Relaxed structures: TaNbP2

The amount of Mo in TaNbP2 was varied, by putting it in place of one Nb atom (site 1 of 2) in cells of 24 and 16 atoms. In each cell the atoms and the lattice relaxed.

TaNbP2 (Cm), relaxed in PBE (VASP):
{"group": "Cm", "cell": {"a": 11.908, "b": 3.34, "c": 6.678, "beta": 106.29}, "sites": [["Nb", "2a", 0.0001, 0.5, 0.7504], ["Nb", "2a", 0.2497, 0.5, 0.1253], ["P", "2a", 0.0825, 0, 0.0413], ["P", "2a", 0.0829, 0, 0.5416], ["P", "2a", 0.3326, 0, 0.9162], ["P", "2a", 0.3329, 0, 0.4165], ["Ta", "2a", 0.25, 0.5, 0.6245], ["Ta", "2a", 0.4997, 0, 0.2495]]}

Mo substituting for Nb (site 1 of 2) in TaNbP2 (Cm), 16.7% Mo, relaxed in PBE (VASP):
24
Lattice="-1.8688 -3.3337 6.404 4.0548 1.6657 6.3943 -5.9226 4.9981 0.0081" pbc="T T T"
P -2.755 1.667 2.674
P -0.04 -0.001 3.465
Ta 1.788 1.661 4.007
Ta -4.129 3.34 3.99
Nb -1.398 -1.674 4.81
Nb -1.401 1.666 4.815
P -3.71 1.686 5.878
P -3.707 4.978 5.88
P -0.957 -0.018 6.666
P -6.883 1.681 6.675
P -0.957 3.333 6.668
Nb -5.058 0.007 7.212
Nb 0.864 1.657 7.208
Mo -5.069 3.33 7.208
Ta -2.327 -1.666 7.997
Ta -2.336 1.66 7.997
Ta -2.337 5.001 7.997
P 1.29 -0.027 9.047
P -4.628 1.687 9.056
P -1.905 -0.001 9.876
P -1.895 3.33 9.862
Ta -0.076 1.662 10.396
Nb -3.267 1.671 11.212
P 0.357 -0.004 12.265

Mo substituting for Nb (site 1 of 2) in TaNbP2 (Cm), 25% Mo, relaxed in PBE (VASP):
16
Lattice="-5.9132 1.6628 0.0113 0.0006 6.6536 0.0008 1.8676 -3.3274 -6.4002" pbc="T T T"
P -3.135 -1.648 -6.124
P -3.127 1.647 -6.126
Mo -1.323 -0.003 -5.59
Nb -1.312 3.328 -5.587
Ta 1.401 -1.66 -4.812
Ta -4.506 3.323 -4.796
P -0.889 1.643 -3.747
P -0.888 5.009 -3.741
P -4.082 1.663 -2.923
P -4.086 4.99 -2.928
Ta -2.265 -0.002 -2.381
Ta -2.254 3.326 -2.415
Nb 0.464 1.663 -1.589
Nb -5.444 6.654 -1.577
P -1.84 1.683 -0.525
P -1.832 4.97 -0.521
